Relaxed structures: In2SeS

A uniaxial stress strained a sheet of In2SeS in its plane, at right angles to a shortest lattice vector. Positive strain is tensile. The atoms and the rest of the lattice relaxed, so that the only stress is the imposed one.

A sheet of In2SeS, relaxed in PBEsol:
8
Lattice="6.7822 0 0 0 3.9205 0 0 0 18.3968" pbc="T T F"
Se 6.73 0 6.484
S 3.338 1.96 6.662
In 2.225 0 7.808
In 5.583 1.96 7.809
In 2.225 0 10.585
In 5.583 1.96 10.583
S 3.338 1.96 11.73
Se 6.73 0 11.909

A sheet of In2SeS, +1% uniaxial strain in its plane, at right angles to a shortest lattice vector, relaxed in PBEsol:
8
Lattice="6.8501 0 0 0 3.9095 0 0 0 18.3968" pbc="T T F"
Se 6.803 0 6.494
S 3.376 1.955 6.668
In 2.244 0 7.808
In 5.632 1.955 7.809
In 2.244 0 10.585
In 5.632 1.955 10.584
S 3.376 1.955 11.725
Se 6.803 0 11.899

A sheet of In2SeS, +2% uniaxial strain in its plane, at right angles to a shortest lattice vector, relaxed in PBEsol:
8
Lattice="6.9179 0 0 0 3.8994 0 0 0 18.3968" pbc="T T F"
Se 6.875 0 6.504
S 3.414 1.95 6.674
In 2.264 0 7.807
In 5.681 1.95 7.809
In 2.264 0 10.586
In 5.681 1.95 10.584
S 3.414 1.95 11.719
Se 6.875 0 11.889

A sheet of In2SeS, +4% uniaxial strain in its plane, at right angles to a shortest lattice vector, relaxed in PBEsol:
8
Lattice="7.0535 0 0 0 3.8817 0 0 0 18.3968" pbc="T T F"
Se 7.02 0 6.525
S 3.49 1.941 6.687
In 2.303 0 7.806
In 5.779 1.941 7.808
In 2.303 0 10.587
In 5.779 1.941 10.585
S 3.49 1.941 11.706
Se 7.02 0 11.868

A sheet of In2SeS, +4% uniaxial strain in its plane, at right angles to a shortest lattice vector, other dimensions held, relaxed in PBEsol:
8
Lattice="7.0535 0 0 0 3.9204 0 0 0 18.3968" pbc="T T F"
Se 7.016 0 6.535
S 3.486 1.96 6.697
In 2.308 0 7.805
In 5.782 1.96 7.807
In 2.308 0 10.587
In 5.782 1.96 10.585
S 3.486 1.96 11.696
Se 7.016 0 11.858
